Orthorhombic Nd2Co2In from first principles

The starting structure is that of Ce2Pt2Cd (Cmmm), with Ce replaced by Nd, Pt replaced by Co, and Cd replaced by In.

VASP relaxed the atoms and the lattice in PBE, with PBE PAW potentials (Co, In_d, Nd_3), a 520 eV cutoff, Gaussian smearing of 0.1 eV and 7×4×2 k-points along the computed cell's own vectors. The spins are collinear and spin–orbit coupling is left out, so no moment has an orbital part. An atom's moment is the part within a sphere round it, so the atoms' moments needn't add up to the cell's. In a test, such moments on V to Ni lay typically 0.2 to 0.4 μB from measured ordered moments. In a test, a search of spin orders like the one below ended with antiparallel spins for three in four known antiferromagnets, and with parallel ones for seven in eight ferromagnets.

Computing times, on virtual CPUs of a shared Intel Xeon server
Method | k-points | Work | Runs | Total CPU time
PBE (VASP) | 7×4×2 | 1 cell of 20 atoms, relaxed | 9 | 15 h
A total includes any relaxation, mostly from another method's geometry, and further runs for band edges, spin states, other properties or references, whose cells and meshes can differ.

The relaxed crystal lies within 0.1 Å of the higher symmetry P4/mbm. In a test of crystals so near a higher symmetry, about one in twenty had stopped over 1 meV per atom short of its minimum. The 4f electrons of Nd are frozen in the core, as in Nd³⁺, so no computed moment includes theirs. By Hund's rules the free ion has 3.27 μB, from spin and orbit together, and a crystal's field can lower that. The PBE formation energy is against the pure elements, each relaxed by the same method, and has no fitted corrections. In a test on known compounds, such values lay typically 0.05 eV per atom from measured enthalpies, and over 0.18 in one case of ten. It doesn't show whether the crystal is stable against other compounds.

The crystal is orthorhombic (Pbam). Its 20-atom cell in extended XYZ format, in Å:
20
Lattice="0 0 4.0738 5.1473 -5.1473 0 10.3672 10.3672 0" pbc="T T T"
Co 4.039 0.039 0
Co 5.126 -4.02 0
Co 5.205 4.057 0
Co 6.292 -0.003 0
Co 9.222 5.223 0
Co 10.31 1.163 0
Co 10.388 9.24 0
Co 11.476 5.181 0
In 2.574 -2.574 0
In 2.592 2.592 0
In 7.757 2.61 0
In 7.775 7.775 0
Nd 8.46 0.025 2.037
Nd 5.154 -1.853 2.037
Nd 1.871 0.011 2.037
Nd 5.177 1.889 2.037
Nd 13.643 5.209 2.037
Nd 10.338 3.33 2.037
Nd 7.055 5.195 2.037
Nd 10.36 7.073 2.037

Spin moments in μB, without the 4f electrons of Nd, in the same order of atoms:
PBE: 0.86 0.86 −0.84 0.84 −0.86 −0.86 0.84 −0.84 −0.01 −0.01 0.01 0.01 0.02 −0.10 −0.10 −0.02 −0.02 0.10 0.10 0.02

Property | Method and value
Net spin moment of the 20-atom cell, without the 4f electrons of Nd | PBE gives 0.00 μB
Formation energy | PBE gives −0.197 eV/atom
Volume | PBE gives 21.74 Å³ per atom

In PBE the state given has antiparallel spins that cancel, and no gap or one of under 0.1 eV. Its spins started with sizes of 2.5 μB on Co. The cell was doubled to hold this order. The crystal was first relaxed from a start with parallel spins, and two other patterns of signs were then tried at that geometry. The lower lay 3 meV per atom of Co below the first state, so it was relaxed in its turn and is the one given. The first had parallel spins, with a net moment of 4.13 μB for this cell. So small a difference leaves the true order open. The relaxation kept the symmetry of the atoms and their starting spins. Any distortions of under 0.02 Å were then averaged out. The crystal started in the space group Cmmm and ended in Pbam. That change may belong to this one state at 0 K, and need not be seen in a sample.